Relaxed structures: Al3Ni2

In Al3Ni2, a fraction x of the Ni atoms was replaced by Pt. Every composition used one cell of 15 atoms with 6 of these sites, and the atoms and the lattice relaxed.

Al3Ni2 (P-3m1), relaxed in r2SCAN (our DFT code):
{"group": "P-3m1", "cell": {"a": 4.007, "c": 4.861}, "sites": [["Al", "1a", 0, 0, 0], ["Al", "2d", "1/3", "2/3", 0.3517], ["Ni", "2d", "1/3", "2/3", 0.854]]}

Al3Ni2 (P-3m1), relaxed in GAM (VASP):
{"group": "P-3m1", "cell": {"a": 4.018, "c": 4.912}, "sites": [["Al", "1a", 0, 0, 0], ["Al", "2d", "1/3", "2/3", 0.3535], ["Ni", "2d", "1/3", "2/3", 0.8576]]}

Al3Ni2 (P-3m1), relaxed in HSE06 (our DFT code):
{"group": "P-3m1", "cell": {"a": 4.005, "c": 4.864}, "sites": [["Al", "1a", 0, 0, 0], ["Al", "2d", "1/3", "2/3", 0.6487], ["Ni", "2d", "1/3", "2/3", 0.1454]]}

Al3Ni2 (P-3m1), relaxed in HSE12 (our DFT code):
{"group": "P-3m1", "cell": {"a": 3.996, "c": 4.856}, "sites": [["Al", "1a", 0, 0, 0], ["Al", "2d", "1/3", "2/3", 0.3509], ["Ni", "2d", "1/3", "2/3", 0.8549]]}

Al9Ni4Pt2 (R3), relaxed in PBEsol (our DFT code):
{"group": "R3", "cell": {"a": 7.072, "c": 14.905}, "sites": [["Al", "3a", 0, 0, 0.1131], ["Al", "3a", 0, 0, 0.4497], ["Al", "3a", 0, 0, 0.7867], ["Al", "9b", 0.0002, 0.3264, 0.8804], ["Al", "9b", 0.0004, 0.6745, 0.0042], ["Ni", "3a", 0, 0, 0.9512], ["Ni", "9b", 0.0004, 0.3343, 0.383], ["Pt", "3a", 0, 0, 0.2808], ["Pt", "3a", 0, 0, 0.6159]]}

Al9Ni4Pt2 (R3), relaxed in GAM (VASP):
{"group": "R3", "cell": {"a": 7.101, "c": 15.093}, "sites": [["Al", "3a", 0, 0, 0.1129], ["Al", "3a", 0, 0, 0.4487], ["Al", "3a", 0, 0, 0.7853], ["Al", "9b", 0.0003, 0.6735, 0.0091], ["Al", "9b", 0.0107, 0.3439, 0.5459], ["Ni", "3a", 0, 0, 0.9522], ["Ni", "9b", 0.0019, 0.334, 0.3806], ["Pt", "3a", 0, 0, 0.2796], ["Pt", "3a", 0, 0, 0.6145]]}

Al9Ni4Pt2 (R3), relaxed in HSE06 (our DFT code):
{"group": "R3", "cell": {"a": 7.081, "c": 14.906}, "sites": [["Al", "3a", 0, 0, 0.12], ["Al", "3a", 0, 0, 0.4464], ["Al", "3a", 0, 0, 0.7832], ["Al", "9b", 0.0003, 0.6748, 0.3368], ["Al", "9b", 0.0004, 0.3273, 0.2141], ["Ni", "3a", 0, 0, 0.2849], ["Ni", "9b", 0.0001, 0.3343, 0.7162], ["Pt", "3a", 0, 0, 0.6147], ["Pt", "3a", 0, 0, 0.9495]]}

Al9Ni4Pt2 (R3), relaxed in HSE12 (our DFT code):
{"group": "R3", "cell": {"a": 7.069, "c": 14.883}, "sites": [["Al", "3a", 0, 0, 0.12], ["Al", "3a", 0, 0, 0.4464], ["Al", "3a", 0, 0, 0.7832], ["Al", "9b", 0.0002, 0.6749, 0.3368], ["Al", "9b", 0.0005, 0.3273, 0.2142], ["Ni", "3a", 0, 0, 0.285], ["Ni", "9b", 0.0001, 0.3344, 0.7161], ["Pt", "3a", 0, 0, 0.6149], ["Pt", "3a", 0, 0, 0.9495]]}

Al3NiPt (P3m1), relaxed in r2SCAN (our DFT code):
{"group": "P3m1", "cell": {"a": 4.119, "c": 5.033}, "sites": [["Al", "1a", 0, 0, 0.0199], ["Al", "1b", "1/3", "2/3", 0.3475], ["Al", "1c", "2/3", "1/3", 0.6374], ["Ni", "1c", "2/3", "1/3", 0.1521], ["Pt", "1b", "1/3", "2/3", 0.8432]]}

Al3NiPt (P3m1), relaxed in GAM (VASP):
{"group": "P3m1", "cell": {"a": 4.13, "c": 5.092}, "sites": [["Al", "1a", 0, 0, 0.958], ["Al", "1b", "1/3", "2/3", 0.6549], ["Al", "1c", "2/3", "1/3", 0.3692], ["Ni", "1c", "2/3", "1/3", 0.8595], ["Pt", "1b", "1/3", "2/3", 0.1585]]}

Al3NiPt (P3m1), relaxed in HSE06 (our DFT code):
{"group": "P3m1", "cell": {"a": 4.122, "c": 5.024}, "sites": [["Al", "1a", 0, 0, 0.0163], ["Al", "1b", "1/3", "2/3", 0.3488], ["Al", "1c", "2/3", "1/3", 0.6381], ["Ni", "1c", "2/3", "1/3", 0.1508], ["Pt", "1b", "1/3", "2/3", 0.8461]]}

Al3NiPt (P3m1), relaxed in HSE12 (our DFT code):
{"group": "P3m1", "cell": {"a": 4.116, "c": 5.016}, "sites": [["Al", "1a", 0, 0, 0.016], ["Al", "1b", "1/3", "2/3", 0.349], ["Al", "1c", "2/3", "1/3", 0.6383], ["Ni", "1c", "2/3", "1/3", 0.1502], ["Pt", "1b", "1/3", "2/3", 0.8466]]}

Al9NiPt5 (R3), relaxed in PBEsol (our DFT code):
{"group": "R3", "cell": {"a": 7.239, "c": 15.387}, "sites": [["Al", "3a", 0, 0, 0.2174], ["Al", "3a", 0, 0, 0.5441], ["Al", "3a", 0, 0, 0.8822], ["Al", "9b", 0.0001, 0.6736, 0.4503], ["Al", "9b", 0.0056, 0.3383, 0.0022], ["Ni", "3a", 0, 0, 0.3835], ["Pt", "3a", 0, 0, 0.0555], ["Pt", "3a", 0, 0, 0.7213], ["Pt", "9b", 0.0003, 0.6653, 0.9462]]}

Al9NiPt5 (R3), relaxed in GAM (VASP):
{"group": "R3", "cell": {"a": 7.303, "c": 15.546}, "sites": [["Al", "3a", 0, 0, 0.2104], ["Al", "3a", 0, 0, 0.5491], ["Al", "3a", 0, 0, 0.884], ["Al", "9b", 0.0006, 0.6776, 0.1162], ["Al", "9b", 0.0064, 0.339, 0.6712], ["Ni", "3a", 0, 0, 0.0469], ["Pt", "3a", 0, 0, 0.3873], ["Pt", "3a", 0, 0, 0.7217], ["Pt", "9b", 0.0014, 0.6667, 0.9461]]}

Al9NiPt5 (R3), relaxed in HSE06 (our DFT code):
{"group": "R3", "cell": {"a": 7.251, "c": 15.372}, "sites": [["Al", "3a", 0, 0, 0.2107], ["Al", "3a", 0, 0, 0.5488], ["Al", "3a", 0, 0, 0.8841], ["Al", "9b", 0.0057, 0.3385, 0.6684], ["Al", "9b", 0.0057, 0.6667, 0.784], ["Ni", "3a", 0, 0, 0.0499], ["Pt", "3a", 0, 0, 0.3877], ["Pt", "3a", 0, 0, 0.7217], ["Pt", "9b", 0.0005, 0.6653, 0.6133]]}

Al9NiPt5 (R3), relaxed in HSE12 (our DFT code):
{"group": "R3", "cell": {"a": 7.244, "c": 15.344}, "sites": [["Al", "3a", 0, 0, 0.2175], ["Al", "3a", 0, 0, 0.544], ["Al", "3a", 0, 0, 0.882], ["Al", "9b", 0.0056, 0.6668, 0.1174], ["Al", "9b", 0.0059, 0.3387, 0.0017], ["Ni", "3a", 0, 0, 0.383], ["Pt", "3a", 0, 0, 0.0548], ["Pt", "3a", 0, 0, 0.7208], ["Pt", "9b", 0.0005, 0.6653, 0.9469]]}

Al3Pt2 (P-3m1), relaxed in GAM (VASP):
{"group": "P-3m1", "cell": {"a": 4.251, "c": 5.231}, "sites": [["Al", "1a", 0, 0, 0], ["Al", "2d", "1/3", "2/3", 0.6478], ["Pt", "2d", "1/3", "2/3", 0.1623]]}

Al3Pt2 (P-3m1), relaxed in HSE12 (our DFT code):
{"group": "P-3m1", "cell": {"a": 4.207, "c": 5.17}, "sites": [["Al", "1a", 0, 0, 0], ["Al", "2d", "1/3", "2/3", 0.6456], ["Pt", "2d", "1/3", "2/3", 0.1628]]}
